Relaxed structures: SrCaF4

In SrCaF4, every Sr atom was replaced by Ba or Pb. Each began in the structure of SrCaF4, and the atoms and the lattice relaxed within its symmetry.

SrCaF4 (R-3m), relaxed in PBE (VASP):
{"group": "R-3m", "cell": {"a": 4.034, "c": 39.343}, "sites": [["Ca", "6c", 0, 0, 0.1275], ["F", "6c", 0, 0, 0.0672], ["F", "6c", 0, 0, 0.1868], ["F", "6c", 0, 0, 0.3118], ["F", "6c", 0, 0, 0.442], ["Sr", "6c", 0, 0, 0.3776]]}

BaCaF4 (R-3m), relaxed in PBE (VASP):
{"group": "R-3m", "cell": {"a": 4.211, "c": 40.669}, "sites": [["Ba", "6c", 0, 0, 0.3803], ["Ca", "6c", 0, 0, 0.1302], ["F", "6c", 0, 0, 0.0726], ["F", "6c", 0, 0, 0.1863], ["F", "6c", 0, 0, 0.3114], ["F", "6c", 0, 0, 0.4467]]}

PbCaF4 (R-3m), relaxed in PBE (VASP):
{"group": "R-3m", "cell": {"a": 4.078, "c": 40.026}, "sites": [["Ca", "6c", 0, 0, 0.1285], ["F", "6c", 0, 0, 0.0697], ["F", "6c", 0, 0, 0.1865], ["F", "6c", 0, 0, 0.3113], ["F", "6c", 0, 0, 0.4436], ["Pb", "6c", 0, 0, 0.3789]]}

BaCaF4 (R-3m), held on the lattice of SrCaF4, relaxed in PBE (VASP):
{"group": "R-3m", "cell": {"a": 4.034, "c": 39.343}, "sites": [["Ba", "6c", 0, 0, 0.3803], ["Ca", "6c", 0, 0, 0.1304], ["F", "6c", 0, 0, 0.073], ["F", "6c", 0, 0, 0.1872], ["F", "6c", 0, 0, 0.3128], ["F", "6c", 0, 0, 0.4471]]}
